Relaxed structures: PtTe2

A second layer was laid on a sheet of PtTe2, in different stackings. The atoms and the in-plane lattice relaxed, and the threefold axis kept the layers from sliding.

A sheet of PtTe2, relaxed in PBE+D3(BJ) (VASP):
3
Lattice="3.9707 0 0 -1.9854 3.4388 0 0 0 15.8924" pbc="T T F"
Te 1.985 1.146 6.538
Pt 0 0 7.946
Te 0 2.293 9.354

A sheet of PtTe2, two layers, parallel, Te over Te, relaxed in PBE+D3(BJ) (VASP):
6
Lattice="3.9746 0 0 -1.9873 3.4421 0 0 0 22.2063" pbc="T T F"
Te 0 2.295 6.406
Pt 1.987 1.147 7.812
Te 0 0 9.215
Te 0 0 12.992
Pt 0 2.295 14.394
Te 1.987 1.147 15.801

A sheet of PtTe2, two layers, parallel, Te over a deeper Te, relaxed in PBE+D3(BJ) (VASP):
6
Lattice="4.0054 0 0 -2.0027 3.4688 0 0 0 21.5063" pbc="T T F"
Te 0 2.313 6.765
Pt 2.003 1.156 8.178
Te 0 0 9.536
Te 0 2.313 11.97
Pt 2.003 1.156 13.328
Te 0 0 14.742

A sheet of PtTe2, two layers, turned 180°, Te over Pt, relaxed in PBE+D3(BJ) (VASP):
6
Lattice="3.9846 0 0 -1.9923 3.4508 0 0 0 21.5063" pbc="T T F"
Te 0 2.301 6.613
Pt 1.992 1.15 8.024
Te 0 0 9.424
Te 1.992 1.15 12.093
Pt 0 2.301 13.477
Te 0 0 14.887

A sheet of PtTe2, two layers, turned 180°, Te over Te, relaxed in PBE+D3(BJ) (VASP):
6
Lattice="3.9716 0 0 -1.9858 3.4395 0 0 0 22.2063" pbc="T T F"
Te 0 2.293 6.338
Pt 1.986 1.146 7.747
Te 0 0 9.151
Te 0 0 13.055
Pt 1.986 1.146 14.459
Te 0 2.293 15.869
